Relaxed structures: CaIn2PbBr6

In CaIn2PbBr6, a fraction x of the Br atoms was replaced by I. Every composition used one cell of 10 atoms with 6 of these sites, and the atoms and the lattice relaxed.

CaIn2PbIBr5 (P1), relaxed in PBEsol (our DFT code):
10
Lattice="-6.7651 -2.1243 4.1418 -6.7295 4.5386 0.2272 -6.6022 -2.2787 -3.9544" pbc="T T T"
Br -11.65 0.494 -2.277
I -8.256 -1.766 -1.495
Br -8.19 2.285 -0.625
In -5.879 0.075 0.082
Pb -10.116 0.12 0.26
In -15.95 -0.063 0.422
Br -11.442 -2.414 1.1
Br -11.616 2.025 2.087
Br -8.04 -0.175 2.424
Ca -6.704 -2.092 4.042

CaIn2PbIBr5 (P1), relaxed in HSE06 (our DFT code):
10
Lattice="-6.9119 -2.1934 4.2257 -6.8785 4.6608 0.2137 -6.7419 -2.316 -4.0099" pbc="T T T"
Br -11.874 0.597 -2.294
I -8.422 -1.751 -1.53
Br -8.37 2.34 -0.581
In -5.99 0.087 0.127
Pb -10.324 0.115 0.263
In -16.28 -0.006 0.434
Br -11.726 -2.433 1.045
Br -11.882 2.004 2.129
Br -8.252 -0.28 2.464
Ca -13.722 2.481 4.33

CaIn2PbI3Br3 (P1), relaxed in PBEsol (our DFT code):
10
Lattice="-7.0721 -2.124 4.1279 -6.9543 4.6019 0.3953 -6.8442 -2.481 -3.955" pbc="T T T"
Br -11.994 0.3 -2.168
I -8.438 -1.904 -1.348
I -8.69 2.429 -0.489
In -6.183 0.204 0.059
Ca -13.799 -4.489 0.249
In -16.627 -0.234 0.41
Pb -10.439 -0.082 0.357
Br -11.84 -2.633 1.119
I -12.22 1.929 2.052
Br -8.272 -0.14 2.507

CaIn2PbI3Br3 (P1), relaxed in r2SCAN+SOC (our DFT code):
10
Lattice="-7.1342 -2.1702 4.2433 -7.0124 4.7203 0.4208 -6.8785 -2.5267 -4.017" pbc="T T T"
Br -12.117 0.374 -2.136
I -8.513 -1.866 -1.41
I -8.77 2.483 -0.425
In -6.205 0.201 0.171
Ca -13.904 -4.582 0.294
Pb -10.531 -0.061 0.378
In -16.708 -0.151 0.492
Br -11.905 -2.693 1.071
I -12.314 1.909 2.167
Br -8.332 -0.203 2.557

CaIn2PbI3Br3 (P1), relaxed in HSE06 (our DFT code):
10
Lattice="-7.188 -2.2312 4.2787 -7.0555 4.7433 0.3848 -6.9296 -2.5221 -4.0106" pbc="T T T"
Br -12.149 0.43 -2.18
I -8.558 -1.886 -1.391
I -8.788 2.445 -0.424
In -6.251 0.164 0.185
Ca -14.008 -4.636 0.322
Pb -10.607 -0.089 0.366
In -16.83 -0.166 0.501
Br -12.037 -2.684 1.096
I -12.384 1.903 2.162
Br -8.462 -0.281 2.589

CaIn2PbI3Br3 (P1), relaxed in LDA (SIESTA) (doubtful: it relaxed to a cell whose proportions differ from the given one's by over 8%):
10
Lattice="-7.0603 -1.9683 4.0267 -6.8426 4.2434 0.5426 -6.8565 -2.5868 -4.0458" pbc="T T T"
Ca -6.782 -2.496 -3.912
Br -11.964 -0.174 -2.105
I -8.357 -2.006 -1.345
I -8.752 2.358 -0.522
In -6.076 0.198 -0.146
In -16.549 -0.671 0.409
Pb -10.336 -0.208 0.396
Br -11.892 -2.687 0.979
I -12.143 1.669 2.166
Br -8.085 0.017 2.408

CaIn2PbI5Br (P1), relaxed in PBEsol (our DFT code):
10
Lattice="-7.1359 -2.4051 4.1796 -7.0225 4.7903 0.1788 -6.9789 -2.4872 -3.9629" pbc="T T T"
Ca -13.89 2.216 -3.714
Br -12.021 0.439 -2.497
I -8.464 -2.025 -1.308
I -8.652 2.344 -0.687
Pb -10.588 -0.077 0.133
In -6.278 0.099 0.186
In -16.864 -0.1 0.252
I -12.134 -2.657 1.178
I -12.295 1.981 1.852
I -8.61 -0.378 2.613

CaIn2PbI5Br (P1), relaxed in HSE06 (our DFT code):
10
Lattice="-7.2836 -2.4648 4.2903 -7.1596 4.878 0.1795 -7.1249 -2.5436 -4.0674" pbc="T T T"
Ca -14.173 2.251 -3.818
Br -12.296 0.5 -2.5
I -8.67 -2.026 -1.4
I -8.816 2.372 -0.649
Pb -10.802 -0.08 0.136
In -6.381 0.057 0.184
In -17.177 -0.131 0.285
I -12.397 -2.703 1.119
I -12.521 1.954 1.947
I -8.797 -0.452 2.633

CaIn2PbI6 (R3), relaxed in PBEsol (our DFT code):
{"group": "R3", "cell": {"a": 8.33, "c": 21.378}, "sites": [["Ca", "3a", 0, 0, 0.998], ["I", "9b", 0.0568, 0.7142, 0.0719], ["I", "9b", 0.0602, 0.3552, 0.5743], ["In", "3a", 0, 0, 0.2993], ["In", "3a", 0, 0, 0.7974], ["Pb", "3a", 0, 0, 0.4986]]}

CaIn2PbI6 (R3), relaxed in HSE06 (our DFT code):
{"group": "R3", "cell": {"a": 8.518, "c": 21.831}, "sites": [["Ca", "3a", 0, 0, 0.9981], ["I", "9b", 0.0651, 0.7227, 0.0725], ["I", "9b", 0.0684, 0.3535, 0.5746], ["In", "3a", 0, 0, 0.2976], ["In", "3a", 0, 0, 0.7964], ["Pb", "3a", 0, 0, 0.4986]]}

CaIn2PbI6 (R3), relaxed in LDA (SIESTA):
{"group": "R3", "cell": {"a": 8.353, "c": 20.238}, "sites": [["Ca", "3a", 0, 0, 0.0028], ["I", "9b", 0.0596, 0.7129, 0.0732], ["I", "9b", 0.0626, 0.3659, 0.5739], ["In", "3a", 0, 0, 0.294], ["In", "3a", 0, 0, 0.7889], ["Pb", "3a", 0, 0, 0.505]]}
